Relaxed structures: Ta3WO6

In Ta3WO6, one Ta atom in 12 (site 3 of 3) was replaced by Ti, V or Nb. All runs used one cell of 40 atoms, in which the atoms and the lattice relaxed.

Ta3WO6 (R3), relaxed in r2SCAN:
{"group": "R3", "cell": {"a": 4.814, "c": 16.823}, "sites": [["O", "9b", 0.0033, 0.341, 0.4152], ["O", "9b", 0.0082, 0.6672, 0.9178], ["Ta", "3a", 0, 0, 0.3371], ["Ta", "3a", 0, 0, 0.6631], ["Ta", "3a", 0, 0, 0.8368], ["W", "3a", 0, 0, 0.164]]}

Ta3WO6 (R3), relaxed in r2SCAN+D3(BJ):
{"group": "R3", "cell": {"a": 4.798, "c": 16.792}, "sites": [["O", "9b", 0.0005, 0.6744, 0.7489], ["O", "9b", 0.0071, 0.3359, 0.9181], ["Ta", "3a", 0, 0, 0.1632], ["Ta", "3a", 0, 0, 0.3369], ["Ta", "3a", 0, 0, 0.663], ["W", "3a", 0, 0, 0.836]]}

Ta3WO6 (R3), relaxed in HSE06:
{"group": "R3", "cell": {"a": 4.809, "c": 16.726}, "sites": [["O", "9b", 0.0009, 0.6752, 0.7486], ["O", "9b", 0.0084, 0.3368, 0.9184], ["Ta", "3a", 0, 0, 0.1631], ["Ta", "3a", 0, 0, 0.3369], ["Ta", "3a", 0, 0, 0.6632], ["W", "3a", 0, 0, 0.8358]]}

Ta3WO6 (R3), relaxed in HSEsol:
{"group": "R3", "cell": {"a": 4.778, "c": 16.608}, "sites": [["O", "9b", 0.0006, 0.6746, 0.7488], ["O", "9b", 0.0073, 0.3355, 0.9182], ["Ta", "3a", 0, 0, 0.1632], ["Ta", "3a", 0, 0, 0.3367], ["Ta", "3a", 0, 0, 0.6632], ["W", "3a", 0, 0, 0.8358]]}

Ti substituting for Ta (site 3 of 3) in Ta3WO6 (R3), 1 in 12, relaxed in r2SCAN:
{"group": "R3", "cell": {"a": 9.71, "c": 16.559}, "sites": [["O", "9b", 0.0005, 0.1596, 0.7359], ["O", "9b", 0.0022, 0.1618, 0.0861], ["O", "9b", 0.0054, 0.6673, 0.7557], ["O", "9b", 0.0069, 0.8416, 0.2644], ["O", "9b", 0.0075, 0.3487, 0.579], ["O", "9b", 0.0149, 0.8349, 0.586], ["O", "9b", 0.1612, 0.1562, 0.914], ["O", "9b", 0.1733, 0.4886, 0.081], ["Ta", "3a", 0, 0, 0.1711], ["Ta", "3a", 0, 0, 0.3456], ["Ta", "9b", 0.0199, 0.5167, 0.6638], ["Ta", "9b", 0.1643, 0.3417, 0.4924], ["Ta", "9b", 0.171, 0.3492, 0.67], ["Ti", "3a", 0, 0, 0.6496], ["W", "3a", 0, 0, 0.8262], ["W", "9b", 0.0036, 0.5002, 0.8407]]}

Ti substituting for Ta (site 3 of 3) in Ta3WO6 (R3), 1 in 12, relaxed in PBEsol:
{"group": "R3", "cell": {"a": 9.631, "c": 16.546}, "sites": [["O", "9b", 0.001, 0.6703, 0.0857], ["O", "9b", 0.0017, 0.1613, 0.7415], ["O", "9b", 0.0018, 0.3296, 0.9153], ["O", "9b", 0.0031, 0.1673, 0.0848], ["O", "9b", 0.0055, 0.8375, 0.2555], ["O", "9b", 0.0082, 0.8324, 0.5866], ["O", "9b", 0.1622, 0.1599, 0.9153], ["O", "9b", 0.1691, 0.4936, 0.0834], ["Ta", "3a", 0, 0, 0.1671], ["Ta", "3a", 0, 0, 0.3401], ["Ta", "9b", 0.0061, 0.5071, 0.6639], ["Ta", "9b", 0.1665, 0.3375, 0.4948], ["Ta", "9b", 0.1716, 0.3435, 0.6697], ["Ti", "3a", 0, 0, 0.6577], ["W", "3a", 0, 0, 0.8299], ["W", "9b", 0.0003, 0.5001, 0.8385]]}

Ti substituting for Ta (site 3 of 3) in Ta3WO6 (R3), 1 in 12, relaxed in r2SCAN+D3(BJ):
{"group": "R3", "cell": {"a": 9.68, "c": 16.52}, "sites": [["O", "9b", 0.0018, 0.1617, 0.0861], ["O", "9b", 0.0055, 0.6676, 0.7556], ["O", "9b", 0.007, 0.3485, 0.5791], ["O", "9b", 0.0071, 0.8413, 0.2643], ["O", "9b", 0.0144, 0.8346, 0.5859], ["O", "9b", 0.1595, 0.0001, 0.7359], ["O", "9b", 0.1609, 0.1564, 0.914], ["O", "9b", 0.1729, 0.4887, 0.0813], ["Ta", "3a", 0, 0, 0.1711], ["Ta", "3a", 0, 0, 0.3455], ["Ta", "9b", 0.0194, 0.5163, 0.664], ["Ta", "9b", 0.1645, 0.3418, 0.4924], ["Ta", "9b", 0.1708, 0.3489, 0.6699], ["Ti", "3a", 0, 0, 0.6496], ["W", "3a", 0, 0, 0.8263], ["W", "9b", 0.0037, 0.5004, 0.8407]]}

V substituting for Ta (site 3 of 3) in Ta3WO6 (R3), 1 in 12, spin-polarized, relaxed in r2SCAN:
{"group": "R3", "cell": {"a": 9.763, "c": 16.449}, "sites": [["O", "9b", 0.0036, 0.1608, 0.7362], ["O", "9b", 0.0041, 0.67, 0.0934], ["O", "9b", 0.008, 0.8431, 0.2657], ["O", "9b", 0.01, 0.3543, 0.5796], ["O", "9b", 0.0135, 0.8264, 0.5778], ["O", "9b", 0.1605, 0.1547, 0.9151], ["O", "9b", 0.1608, 0.0033, 0.0855], ["O", "9b", 0.1704, 0.4872, 0.0816], ["Ta", "3a", 0, 0, 0.1716], ["Ta", "3a", 0, 0, 0.3477], ["Ta", "9b", 0.0204, 0.5173, 0.6653], ["Ta", "9b", 0.1601, 0.3498, 0.4914], ["Ta", "9b", 0.1731, 0.3462, 0.6697], ["V", "3a", 0, 0, 0.6462], ["W", "3a", 0, 0, 0.8271], ["W", "9b", 0.008, 0.4957, 0.8412]]}

V substituting for Ta (site 3 of 3) in Ta3WO6 (R3), 1 in 12, spin-polarized, relaxed in PBEsol (doubtful):
{"group": "R3", "cell": {"a": 9.602, "c": 16.58}, "sites": [["O", "9b", 0.0003, 0.331, 0.9161], ["O", "9b", 0.0011, 0.1618, 0.7444], ["O", "9b", 0.0017, 0.6636, 0.7513], ["O", "9b", 0.003, 0.1683, 0.0834], ["O", "9b", 0.004, 0.8368, 0.2533], ["O", "9b", 0.0042, 0.8322, 0.5861], ["O", "9b", 0.1645, 0.1607, 0.9172], ["O", "9b", 0.168, 0.4954, 0.0828], ["Ta", "3a", 0, 0, 0.1651], ["Ta", "3a", 0, 0, 0.3382], ["Ta", "9b", 0.0043, 0.504, 0.6635], ["Ta", "9b", 0.1665, 0.3362, 0.4956], ["Ta", "9b", 0.1672, 0.3347, 0.6699], ["V", "3a", 0, 0, 0.6609], ["W", "3a", 0, 0, 0.8321], ["W", "9b", 0.1672, 0.3348, 0.171]]}

V substituting for Ta (site 3 of 3) in Ta3WO6 (R3), 1 in 12, spin-polarized, relaxed in r2SCAN+D3(BJ):
{"group": "R3", "cell": {"a": 9.73, "c": 16.423}, "sites": [["O", "9b", 0.0029, 0.1605, 0.7361], ["O", "9b", 0.0037, 0.6699, 0.0932], ["O", "9b", 0.0086, 0.843, 0.2656], ["O", "9b", 0.0094, 0.354, 0.5796], ["O", "9b", 0.013, 0.8267, 0.5779], ["O", "9b", 0.1605, 0.1551, 0.915], ["O", "9b", 0.1612, 0.0037, 0.0856], ["O", "9b", 0.1703, 0.4877, 0.0819], ["Ta", "3a", 0, 0, 0.1716], ["Ta", "3a", 0, 0, 0.3476], ["Ta", "9b", 0.0201, 0.517, 0.6653], ["Ta", "9b", 0.1604, 0.3495, 0.4915], ["Ta", "9b", 0.1728, 0.3457, 0.6696], ["V", "3a", 0, 0, 0.6464], ["W", "3a", 0, 0, 0.8271], ["W", "9b", 0.0079, 0.4958, 0.8411]]}

V substituting for Ta (site 3 of 3) in Ta3WO6 (R3), 1 in 12, spin-polarized, relaxed in HSE06 (doubtful):
{"group": "R3", "cell": {"a": 9.802, "c": 16.319}, "sites": [["O", "9b", 0.003, 0.6692, 0.0945], ["O", "9b", 0.0044, 0.1608, 0.7349], ["O", "9b", 0.006, 0.8435, 0.2688], ["O", "9b", 0.0101, 0.3213, 0.9125], ["O", "9b", 0.0176, 0.8263, 0.5758], ["O", "9b", 0.1569, 0.0024, 0.0857], ["O", "9b", 0.1596, 0.1531, 0.9148], ["O", "9b", 0.1739, 0.4863, 0.0813], ["Ta", "3a", 0, 0, 0.1726], ["Ta", "3a", 0, 0, 0.3497], ["Ta", "9b", 0.0256, 0.5202, 0.6653], ["Ta", "9b", 0.1599, 0.352, 0.4905], ["Ta", "9b", 0.1721, 0.3486, 0.6702], ["V", "3a", 0, 0, 0.6432], ["W", "3a", 0, 0, 0.8258], ["W", "9b", 0.0094, 0.4969, 0.8419]]}

V substituting for Ta (site 3 of 3) in Ta3WO6 (R3), 1 in 12, spin-polarized, relaxed in HSEsol (doubtful):
{"group": "R3", "cell": {"a": 9.719, "c": 16.22}, "sites": [["O", "9b", 0.0001, 0.6642, 0.7604], ["O", "9b", 0.0036, 0.1602, 0.7354], ["O", "9b", 0.0072, 0.8434, 0.2676], ["O", "9b", 0.0107, 0.3225, 0.9125], ["O", "9b", 0.0159, 0.8265, 0.5765], ["O", "9b", 0.1579, 0.0029, 0.0856], ["O", "9b", 0.1597, 0.1535, 0.9148], ["O", "9b", 0.1734, 0.4869, 0.082], ["Ta", "3a", 0, 0, 0.1724], ["Ta", "3a", 0, 0, 0.3491], ["Ta", "9b", 0.0242, 0.5193, 0.6654], ["Ta", "9b", 0.1601, 0.3508, 0.4908], ["Ta", "9b", 0.1718, 0.3471, 0.6699], ["V", "3a", 0, 0, 0.6444], ["W", "3a", 0, 0, 0.8262], ["W", "9b", 0.009, 0.4969, 0.8415]]}

Nb substituting for Ta (site 3 of 3) in Ta3WO6 (R3), 1 in 12, relaxed in r2SCAN:
{"group": "R3", "cell": {"a": 9.683, "c": 16.772}, "sites": [["Nb", "3a", 0, 0, 0.6677], ["O", "9b", 0.0046, 0.3263, 0.5917], ["O", "9b", 0.0046, 0.1711, 0.4155], ["O", "9b", 0.0051, 0.1819, 0.0743], ["O", "9b", 0.0062, 0.1668, 0.7587], ["O", "9b", 0.0111, 0.6736, 0.0749], ["O", "9b", 0.1565, 0.672, 0.5923], ["O", "9b", 0.1637, 0.1621, 0.243], ["O", "9b", 0.164, 0.6707, 0.251], ["Ta", "3a", 0, 0, 0.1535], ["Ta", "3a", 0, 0, 0.3326], ["Ta", "9b", 0.0004, 0.5017, 0.1655], ["Ta", "9b", 0.0231, 0.516, 0.3402], ["Ta", "9b", 0.1726, 0.3548, 0.9929], ["W", "3a", 0, 0, 0.8465], ["W", "9b", 0.1654, 0.334, 0.1666]]}

Nb substituting for Ta (site 3 of 3) in Ta3WO6 (R3), 1 in 12, relaxed in PBEsol:
{"group": "R3", "cell": {"a": 9.605, "c": 16.705}, "sites": [["Nb", "3a", 0, 0, 0.6653], ["O", "9b", 0.0014, 0.8359, 0.2485], ["O", "9b", 0.0036, 0.1667, 0.7532], ["O", "9b", 0.0045, 0.1726, 0.081], ["O", "9b", 0.0045, 0.3377, 0.252], ["O", "9b", 0.0058, 0.6707, 0.0813], ["O", "9b", 0.163, 0.668, 0.2505], ["O", "9b", 0.1668, 0.4982, 0.0828], ["O", "9b", 0.1671, 0.6706, 0.5854], ["Ta", "3a", 0, 0, 0.1609], ["Ta", "3a", 0, 0, 0.3353], ["Ta", "9b", 0.0006, 0.4999, 0.1639], ["Ta", "9b", 0.007, 0.5044, 0.3372], ["Ta", "9b", 0.1676, 0.3375, 0.9957], ["W", "3a", 0, 0, 0.8381], ["W", "9b", 0.1669, 0.3343, 0.1686]]}

Nb substituting for Ta (site 3 of 3) in Ta3WO6 (R3), 1 in 12, relaxed in r2SCAN+D3(BJ):
{"group": "R3", "cell": {"a": 9.655, "c": 16.729}, "sites": [["Nb", "3a", 0, 0, 0.6678], ["O", "9b", 0.0042, 0.3262, 0.5914], ["O", "9b", 0.0047, 0.1813, 0.0744], ["O", "9b", 0.0049, 0.1711, 0.4155], ["O", "9b", 0.0063, 0.167, 0.7587], ["O", "9b", 0.0111, 0.6734, 0.0751], ["O", "9b", 0.1568, 0.6718, 0.5922], ["O", "9b", 0.1641, 0.1624, 0.243], ["O", "9b", 0.1645, 0.6711, 0.2509], ["Ta", "3a", 0, 0, 0.1536], ["Ta", "3a", 0, 0, 0.3326], ["Ta", "9b", 0.0005, 0.5019, 0.1655], ["Ta", "9b", 0.0229, 0.5158, 0.3401], ["Ta", "9b", 0.1724, 0.3545, 0.993], ["W", "3a", 0, 0, 0.8465], ["W", "9b", 0.1653, 0.334, 0.1666]]}

Nb substituting for Ta (site 3 of 3) in Ta3WO6 (R3), 1 in 12, relaxed in HSE06:
{"group": "R3", "cell": {"a": 9.691, "c": 16.658}, "sites": [["Nb", "3a", 0, 0, 0.6678], ["O", "9b", 0.0035, 0.1828, 0.0741], ["O", "9b", 0.0049, 0.1662, 0.7583], ["O", "9b", 0.0054, 0.346, 0.2592], ["O", "9b", 0.0068, 0.1728, 0.4148], ["O", "9b", 0.0121, 0.6761, 0.0741], ["O", "9b", 0.1538, 0.6714, 0.5926], ["O", "9b", 0.1632, 0.1627, 0.2435], ["O", "9b", 0.1648, 0.6717, 0.2513], ["Ta", "3a", 0, 0, 0.1535], ["Ta", "3a", 0, 0, 0.3326], ["Ta", "9b", 0.0001, 0.5022, 0.1655], ["Ta", "9b", 0.025, 0.5178, 0.3405], ["Ta", "9b", 0.1724, 0.3561, 0.9927], ["W", "3a", 0, 0, 0.8466], ["W", "9b", 0.1646, 0.3339, 0.1664]]}

Nb substituting for Ta (site 3 of 3) in Ta3WO6 (R3), 1 in 12, relaxed in HSEsol:
{"group": "R3", "cell": {"a": 9.618, "c": 16.54}, "sites": [["Nb", "3a", 0, 0, 0.6678], ["O", "9b", 0.0036, 0.1822, 0.0745], ["O", "9b", 0.0052, 0.1663, 0.7583], ["O", "9b", 0.0055, 0.3457, 0.2582], ["O", "9b", 0.007, 0.1724, 0.4151], ["O", "9b", 0.0115, 0.676, 0.0752], ["O", "9b", 0.1547, 0.6711, 0.5921], ["O", "9b", 0.1633, 0.1631, 0.2435], ["O", "9b", 0.1652, 0.6723, 0.2513], ["Ta", "3a", 0, 0, 0.1536], ["Ta", "3a", 0, 0, 0.3326], ["Ta", "9b", 0.0241, 0.5172, 0.3401], ["Ta", "9b", 0.1642, 0.8309, 0.4988], ["Ta", "9b", 0.1723, 0.3554, 0.993], ["W", "3a", 0, 0, 0.8464], ["W", "9b", 0.1645, 0.334, 0.1665]]}
